Relaxed structures: MgZr2O5

In MgZr2O5, every Zr atom was replaced by Ti, Sn or Hf. Each began in the structure of MgZr2O5, and the atoms and the lattice relaxed within its symmetry.

MgSn2O5 (Cmcm), relaxed in PBEsol (VASP):
{"group": "Cmcm", "cell": {"a": 3.955, "b": 10.373, "c": 10.223}, "sites": [["Mg", "4c", 0, 0.1884, 0.75], ["O", "4c", 0, 0.2263, 0.25], ["O", "8f", 0, 0.0517, 0.6157], ["O", "8f", 0, 0.3044, 0.5654], ["Sn", "8f", 0, 0.1352, 0.0666]]}

MgTi2O5 (Cmcm), held on the lattice of MgZr2O5, relaxed in PBEsol (VASP):
{"group": "Cmcm", "cell": {"a": 3.965, "b": 10.355, "c": 10.426}, "sites": [["Mg", "4c", 0, 0.2009, 0.25], ["O", "4c", 0, 0.2058, 0.75], ["O", "8f", 0, 0.043, 0.1084], ["O", "8f", 0, 0.311, 0.0629], ["Ti", "8f", 0, 0.1306, 0.5666]]}
